Relaxed structures: Mg2GeSiO6

One point defect at a time was put into Mg2GeSiO6: Mg vacancy (site 1 of 2); Si-on-Mg antisite (site 2 of 2). The perfect cell has 40 atoms. Its lattice was held, and the atoms relaxed.

A neutral Si-on-Mg antisite (site 2 of 2) in Mg2GeSiO6 (R3), 40-atom cell, relaxed in PBEsol (Quantum ESPRESSO):
{"group": "R3", "cell": {"a": 9.724, "c": 13.658}, "sites": [["Ge", "3a", 0, 0, 0.8462], ["Ge", "9b", 0.0013, 0.5013, 0.8454], ["Mg", "3a", 0, 0, 0.6427], ["Mg", "9b", 0.1662, 0.8326, 0.6958], ["Mg", "9b", 0.1669, 0.8324, 0.9748], ["O", "9b", 0.0002, 0.1937, 0.4254], ["O", "9b", 0.0027, 0.6924, 0.4221], ["O", "9b", 0.0038, 0.851, 0.2345], ["O", "9b", 0.0098, 0.3569, 0.2432], ["O", "9b", 0.0151, 0.8247, 0.5747], ["O", "9b", 0.0228, 0.1675, 0.0873], ["O", "9b", 0.1653, 0.0198, 0.7583], ["O", "9b", 0.1756, 0.6907, 0.5755], ["Si", "3a", 0, 0, 0.1535], ["Si", "3a", 0, 0, 0.3711], ["Si", "9b", 0.1677, 0.8315, 0.4919]]}
